Computed properties of Sn7CuO8 (Cm)

This crystal was derived from Sn7GeO8 (Cm; itself made from SnO by substitution) by replacing Ge by Cu.

Method
VASP relaxed the cell in rev-vdW-DF2, with PBE PAW potentials (O, Cu, Sn_d), a 520 eV cutoff, Gaussian smearing of 0.02 eV.

Computing times, on virtual CPUs of a shared server
Method | k-points | One run
rev-vdW-DF2 (VASP) | 7×7×1 | 3.8 min on 16 CPUs
HSE06 (VASP) | 4×4×1 | 15 min on 16 CPUs
One run is the wall time to compute the 16-atom cell from scratch, at fixed geometry with those k-points, plus any analysis of its bands, orbitals and charges, which differs between methods.

An atom moved by 1.2 Å as the cell relaxed, so its bonds may not be those that it was built with. The cell's proportions changed by 80% as it relaxed. A machine-learned potential finds that this structure, once disturbed, distorts and gains at least 82 meV per atom. rev-vdW-DF2 often misses the gap of magnetic compounds like this one. The spins were started parallel, and another order may lie lower.

Structure
The crystal is monoclinic (Cm). Its primitive cell in extended XYZ format, in Å:
16
Lattice="3.4312 -1.8096 0.4431 3.4312 1.8096 0.4431 4.2454 0 23.7727" pbc="T T T"
O 3.399 0 0.8
O 5.18 0 7.122
O 1.023 0 2.024
O 7.164 0 8.941
O 4.436 0 13.159
O 8.516 0 18.659
O 8.918 0 15.281
O 3.581 0 19.763
Cu 3.736 0 17.816
Sn 5.483 0 23.594
Sn 7.506 0 6.746
Sn 3.191 0 2.964
Sn 4.842 0 9.279
Sn 2.274 0 12.186
Sn 4.232 0 15.315
Sn 8.167 0 20.761

Properties
Property | rev-vdW-DF2
Formation energy (eV/atom) | −1.187
Spin moment per atom (μB) | 0.06
Volume per atom (Å³) | 18.03

It has no band gap in rev-vdW-DF2.